AgGe2Te3 (C2/c)

AgGe2Te3 was modelled from AgGe2Te3 (Immm) by rearranging the Ge and Ag atoms into a pattern of space group C2/c.

How was it computed?
We optimised the atoms and lattice with plane-wave r2SCAN in VASP, keeping the symmetry. For comparison we relaxed it with PBEsol (GPAW) and the machine-learned potential MACE-MPA-0.

Computing times, on virtual CPUs of a shared AMD EPYC server
Method | k-points | One run
r2SCAN (VASP) | 5×5×5 | not given
r2SCAN (GPAW) | 5×5×5 | 4.5 min on 8 CPUs
PBEsol (GPAW) | 5×5×5 | 3.1 min on 4 CPUs
mBEEF (VASP) | 5×5×5 | not given
HSE06 (VASP) | 6×6×6 | not given
MACE-MPA-0 | n/a | under 1 s on 1 CPU
One run is the wall time to compute the 12-atom cell from scratch, at fixed geometry with those k-points, plus any analysis of its bands, orbitals and charges, which differs between methods. HSE06 (VASP) takes its exact exchange from every second k-point along each axis.

The density of states is a broadened average over interpolated bands, and can be 20% or more from the value at the Fermi level itself.

Where are the atoms?
Monoclinic, C2/c (No. 15), with a = 7.235 Å, b = 12.495 Å, c = 7.220 Å, β = 109.7°
Ge 4e (0, 0.2424, 1/4), 4e (0, 0.0820, 3/4)
Ag 4e (0, 0.5866, 1/4)
Te 8f (0.248, 0.0829, 0.501), 4c (1/4, 1/4, 0)

What does the calculation predict?
Formation energy (eV/atom): r2SCAN gives −0.025, PBEsol gives −0.077, MACE-MPA-0 gives −0.086
Volume per atom (Å³): r2SCAN gives 25.61, PBEsol gives 24.50, MACE-MPA-0 gives 26.41
Bulk modulus (GPa): MACE-MPA-0 gives 45
Density of states within 0.4 eV of E_F (states/eV per atom): r2SCAN gives 0.43, PBEsol gives 0.42

It has no band gap in r2SCAN. It has none in HSE06 either.

What is known of its stability?
At 0 K, MACE-MPA-0 finds it unstable, with imaginary vibration at the zone centre (down to 48i cm⁻¹). In r2SCAN another ordering, of space group C2/m, lies 7 meV/atom lower.